Ag3AuIn8 (I4122)

Ag3AuIn8 was built from AgIn2 (I4/mcm) by replacing 25% of the Ag by Au in an ordered pattern, then rearranging the Au and Ag atoms into a pattern of space group I4122.

Structure relaxed by r2SCAN in our DFT code. Also run on that structure: the hybrid HSE12 (our DFT code). Relaxed separately: PBEsol (our DFT code) and the machine-learned potential PET-MAD-S 1.6.

Computing times, on virtual CPUs of a shared AMD EPYC server
Method | k-points | One run
r2SCAN (our DFT code) | 4×4×4 | 2.2 min on 2 CPUs
r2SCAN (VASP) | 4×4×4 | not given
PBEsol (our DFT code) | 4×4×4 | 78 s on 2 CPUs
HSE06 (our DFT code) | 4×4×4 | 1.8 min on 16 CPUs
HSE12 (our DFT code) | 4×4×4 | 2 min on 16 CPUs
PET-MAD-S 1.6 | n/a | under 1 s on 1 CPU
One run is the wall time to compute the 24-atom cell from scratch, at fixed geometry with those k-points, plus any analysis of its bands, orbitals and charges, which differs between methods.

HSE12 tends to make a metal's bands too wide and its moments too large, so a GGA is often nearer to measurement. HSE12 is a refit of the screened hybrid HSE06, with more exact exchange. The density of states is a broadened average over interpolated bands, and can be 20% or more from the value at the Fermi level itself. The k-mesh alone can make changes of about 3% in the density of states, so its trend here is hardly resolved.

Tetragonal, I4122 (No. 98), with a = 9.635 Å, c = 11.590 Å
Au 4a (0, 0, 0)
Ag 4b (0, 0, 1/2), 8c (0, 0, 0.2538)
In 8f (0.598, 1/4, 0.1250), 8f (0.090, 3/4, 0.1250), 16g (0.248, 0.093, 0.1247)

Method | Formation energy (eV/atom) | Volume per atom (Å³) | Bulk modulus (GPa) | Density of states within 0.4 eV of E_F (states/eV per atom)
r2SCAN | −0.082 | 22.42 | n/a | 0.34
PBEsol | −0.089 | 21.79 | n/a | 0.36
PET-MAD-S 1.6 | −0.072 | 22.51 | 56 | n/a
HSE12 | n/a | n/a | n/a | 0.30

It has no band gap in r2SCAN. It has none in HSE06 or HSE12 either. With 6×6×6 k-points in place of 4×4×4, r2SCAN gives a density of states within 0.4 eV of E_F of 0.37 states/eV per atom.

At 0 K, PET-MAD-S 1.6 finds no imaginary vibration at the zone centre.